Relaxed structures: Mn3Fe7Ni2Pd2

In Mn3Fe7Ni2Pd2, every Mn atom was replaced by Cr, Cu or Re. Each began in the structure of Mn3Fe7Ni2Pd2, and the atoms and the lattice relaxed within its symmetry.

Re3Fe7Ni2Pd2 (P4mm), held on the lattice of Mn3Fe7Ni2Pd2, spin-polarized, relaxed in PBEsol:
{"group": "P4mm", "cell": {"a": 2.524, "c": 24.815}, "sites": [["Fe", "1a", 0, 0, 0.004], ["Fe", "1a", 0, 0, 0.1501], ["Fe", "1a", 0, 0, 0.2804], ["Fe", "1a", 0, 0, 0.4265], ["Fe", "1a", 0, 0, 0.5768], ["Fe", "1a", 0, 0, 0.708], ["Fe", "1a", 0, 0, 0.8542], ["Ni", "1b", 0.5, 0.5, 0.2152], ["Ni", "1b", 0.5, 0.5, 0.6424], ["Pd", "1b", 0.5, 0.5, 0.5014], ["Pd", "1b", 0.5, 0.5, 0.9291], ["Re", "1b", 0.5, 0.5, 0.0769], ["Re", "1b", 0.5, 0.5, 0.353], ["Re", "1b", 0.5, 0.5, 0.782]]}
